Relaxed structures: ScAlN2

Hydrostatic pressure was applied to ScAlN2. The atoms and the lattice relaxed at each pressure.

ScAlN2 (P4/mmm), at 3 GPa, relaxed in PBE (VASP):
{"group": "P4/mmm", "cell": {"a": 3.049, "c": 4.331}, "sites": [["Al", "1d", 0.5, 0.5, 0.5], ["N", "1b", 0, 0, 0.5], ["N", "1c", 0.5, 0.5, 0], ["Sc", "1a", 0, 0, 0]]}

ScAlN2 (P4/mmm), at 9 GPa, relaxed in PBE (VASP):
{"group": "P4/mmm", "cell": {"a": 3.024, "c": 4.294}, "sites": [["Al", "1d", 0.5, 0.5, 0.5], ["N", "1b", 0, 0, 0.5], ["N", "1c", 0.5, 0.5, 0], ["Sc", "1a", 0, 0, 0]]}
